Relaxed structures: Ga6As5Sb

In Ga6As5Sb, every Ga atom was replaced by Al or In. Each began in the structure of Ga6As5Sb, and the atoms and the lattice relaxed within its symmetry.

Ga6As5Sb (Pmm2), relaxed in PBEsol:
{"group": "Pmm2", "cell": {"a": 4.059, "b": 12.195, "c": 5.72}, "sites": [["As", "1a", 0, 0, 0.248], ["As", "2g", 0, 0.3269, 0.2505], ["As", "2h", 0.5, 0.1617, 0.7494], ["Ga", "1b", 0, 0.5, 0.0298], ["Ga", "1c", 0.5, 0, 0.4949], ["Ga", "2g", 0, 0.1641, 0.9947], ["Ga", "2h", 0.5, 0.3221, 0.4941], ["Sb", "1d", 0.5, 0.5, 0.7497]]}

Al6As5Sb (Pmm2), relaxed in PBEsol:
{"group": "Pmm2", "cell": {"a": 4.072, "b": 12.229, "c": 5.738}, "sites": [["Al", "1b", 0, 0.5, 0.0312], ["Al", "1c", 0.5, 0, 0.4949], ["Al", "2g", 0, 0.1637, 0.9946], ["Al", "2h", 0.5, 0.3212, 0.4932], ["As", "1a", 0, 0, 0.2483], ["As", "2g", 0, 0.3261, 0.2504], ["As", "2h", 0.5, 0.1613, 0.7502], ["Sb", "1d", 0.5, 0.5, 0.7487]]}

In6As5Sb (Pmm2), relaxed in PBEsol:
{"group": "Pmm2", "cell": {"a": 4.355, "b": 13.099, "c": 6.146}, "sites": [["As", "1a", 0, 0, 0.2476], ["As", "2g", 0, 0.3271, 0.2505], ["As", "2h", 0.5, 0.1617, 0.7499], ["In", "1b", 0, 0.5, 0.029], ["In", "1c", 0.5, 0, 0.4942], ["In", "2g", 0, 0.1642, 0.995], ["In", "2h", 0.5, 0.3226, 0.4949], ["Sb", "1d", 0.5, 0.5, 0.7487]]}

Al6As5Sb (Pmm2), held on the lattice of Ga6As5Sb, relaxed in r2SCAN:
{"group": "Pmm2", "cell": {"a": 4.066, "b": 12.205, "c": 5.73}, "sites": [["Al", "1b", 0, 0.5, 0.0312], ["Al", "1c", 0.5, 0, 0.495], ["Al", "2g", 0, 0.1637, 0.9946], ["Al", "2h", 0.5, 0.3212, 0.493], ["As", "1a", 0, 0, 0.2483], ["As", "2g", 0, 0.326, 0.2505], ["As", "2h", 0.5, 0.1614, 0.7501], ["Sb", "1d", 0.5, 0.5, 0.749]]}

Al6As5Sb (Pmm2), held on the lattice of Ga6As5Sb, relaxed in PBEsol:
{"group": "Pmm2", "cell": {"a": 4.058, "b": 12.196, "c": 5.72}, "sites": [["Al", "1b", 0, 0.5, 0.0315], ["Al", "1c", 0.5, 0, 0.4948], ["Al", "2g", 0, 0.1637, 0.9946], ["Al", "2h", 0.5, 0.3211, 0.4932], ["As", "1a", 0, 0, 0.2482], ["As", "2g", 0, 0.326, 0.2504], ["As", "2h", 0.5, 0.1612, 0.7503], ["Sb", "1d", 0.5, 0.5, 0.7485]]}
